Computed properties of BPTe4 (I222)

BPTe4 was modelled from BPS4 (I222) by replacing S by Te.

How was it computed?
VASP relaxed the cell in PBE+D3(BJ), with PBE PAW potentials (B, P, Te), a 520 eV cutoff, Gaussian smearing of 0.1 eV.

Computing times, on virtual CPUs of a shared server
Method | k-points | One run
PBE+D3(BJ) (VASP) | 8×8×8 | 3.2 min on 1 CPU
r2SCAN+D3(BJ) (VASP) | 8×8×8 | 5.5 min on 2 CPUs
One run is the wall time to compute the 6-atom cell from scratch, at fixed geometry with those k-points, plus any analysis of its bands, orbitals and charges, which differs between methods.

The density of states is a broadened average over interpolated bands, and can be 20% or more from the value at the Fermi level itself. The formation energy's elemental references include orthorhombic P.

Where are the atoms?
The crystal is orthorhombic (I222). Its primitive cell in fractional coordinates:
a, b, c = 6.141, 6.141, 6.141 Å; α, β, γ = 120.1°, 116.77°, 92.75°
B 0 0.5 0.5
P 0 0 0
Te 0.6428 0.5882 0.4977
Te 0.3572 0.8549 0.9454
Te 0.9095 0.4118 0.0546
Te 0.0905 0.1451 0.5023

What is known of its stability?
In PBE+D3(BJ) it is unstable against its elements.

What does the calculation predict?
Method | Formation energy (eV/atom) | Volume per atom (Å³) | Density of states at E_F (states/eV per atom)
PBE+D3(BJ) | 0.313 | 27.88 | 0.29

It has no band gap in PBE+D3(BJ), and the states at the Fermi level are mainly Te p.